Relaxed structures: VNiGa

Films of VNiGa with (11-20) faces were cut to different thicknesses. Each has the bulk's composition, and bare surfaces. The in-plane lattice was held at the bulk's, and all atoms relaxed.

The (11-20) surface of VNiGa (P-6m2), 4.1 Å film, relaxed in r2SCAN:
6
Lattice="2.6253 0 0 0 7.0574 0 0 0 15.0298" pbc="T T F"
Ga 1.313 1.375 6.151
Ni 1.313 5.66 6.486
V 0 3.551 7.01
V 0 0.022 8.02
Ni 1.313 2.131 8.544
Ga 1.313 4.904 8.879

The (11-20) surface of VNiGa (P-6m2), 4.1 Å film, relaxed in PBEsol:
6
Lattice="2.6087 0 0 0 7.0355 0 0 0 15.0298" pbc="T T F"
Ga 1.304 1.339 6.16
Ni 1.304 5.664 6.515
V 0 3.55 6.963
V 0 0.033 8.067
Ni 1.304 2.146 8.515
Ga 1.304 4.857 8.869

The (11-20) surface of VNiGa (P-6m2), 6.1 Å film, relaxed in r2SCAN:
9
Lattice="2.6253 0 0 0 7.0574 0 0 0 17.0597" pbc="T T F"
Ga 1.313 1.211 6.293
Ni 1.313 5.858 6.556
V 0 3.529 6.654
V 0 0.059 8.53
Ni 1.313 2.268 8.53
Ga 1.313 4.705 8.53
V 0 3.529 10.406
Ni 1.313 5.858 10.503
Ga 1.313 1.211 10.767

The (11-20) surface of VNiGa (P-6m2), 6.1 Å film, relaxed in PBEsol:
9
Lattice="2.6087 0 0 0 7.0355 0 0 0 17.0597" pbc="T T F"
Ga 1.304 1.21 6.301
V 0 3.536 6.639
Ni 1.304 5.84 6.568
V 0 0.049 8.53
Ni 1.304 2.25 8.53
Ga 1.304 4.671 8.53
V 0 3.536 10.421
Ni 1.304 5.84 10.492
Ga 1.304 1.21 10.759

The (11-20) surface of VNiGa (P-6m2), 8.1 Å film, relaxed in r2SCAN:
12
Lattice="2.6253 0 0 0 7.0574 0 0 0 19.0895" pbc="T T F"
Ga 1.313 1.251 6.267
V 0 3.573 6.641
Ni 1.313 5.805 6.557
V 0 7.057 8.354
Ni 1.313 2.339 8.476
Ga 1.313 4.677 8.649
Ga 1.313 1.148 10.441
Ni 1.313 5.867 10.614
V 0 3.528 10.736
V 0 0.045 12.448
Ni 1.313 2.276 12.532
Ga 1.313 4.78 12.823

The (11-20) surface of VNiGa (P-6m2), 8.1 Å film, relaxed in PBEsol:
12
Lattice="2.6087 0 0 0 7.0355 0 0 0 19.0895" pbc="T T F"
Ga 1.304 1.241 6.278
V 0 3.57 6.641
Ni 1.304 5.788 6.569
V 0 0.001 8.367
Ni 1.304 2.328 8.478
Ga 1.304 4.661 8.647
Ga 1.304 1.143 10.442
Ni 1.304 5.845 10.611
V 0 3.518 10.723
V 0 0.052 12.449
Ni 1.304 2.271 12.521
Ga 1.304 4.759 12.812

The (11-20) surface of VNiGa (P-6m2), 10.1 Å film, relaxed in r2SCAN:
15
Lattice="2.6253 0 0 0 7.0574 0 0 0 21.1193" pbc="T T F"
Ga 1.313 1.236 6.27
Ni 1.313 5.819 6.558
V 0 3.552 6.665
V 0 0.038 8.398
Ni 1.313 2.316 8.512
Ga 1.313 4.709 8.61
Ga 1.313 1.142 10.56
V 0 3.474 10.56
Ni 1.313 5.916 10.56
Ga 1.313 4.709 12.509
Ni 1.313 2.316 12.607
V 0 0.038 12.721
V 0 3.552 14.455
Ni 1.313 5.819 14.561
Ga 1.313 1.236 14.849

The (11-20) surface of VNiGa (P-6m2), 10.1 Å film, relaxed in PBEsol:
15
Lattice="2.6087 0 0 0 7.0355 0 0 0 21.1193" pbc="T T F"
Ga 1.304 1.231 6.285
Ni 1.304 5.804 6.574
V 0 3.557 6.663
V 0 0.034 8.413
Ni 1.304 2.303 8.514
Ga 1.304 4.686 8.616
Ga 1.304 1.143 10.56
V 0 3.462 10.56
Ni 1.304 5.897 10.56
Ga 1.304 4.686 12.503
Ni 1.304 2.303 12.605
V 0 0.034 12.706
V 0 3.557 14.456
Ni 1.304 5.804 14.546
Ga 1.304 1.231 14.834
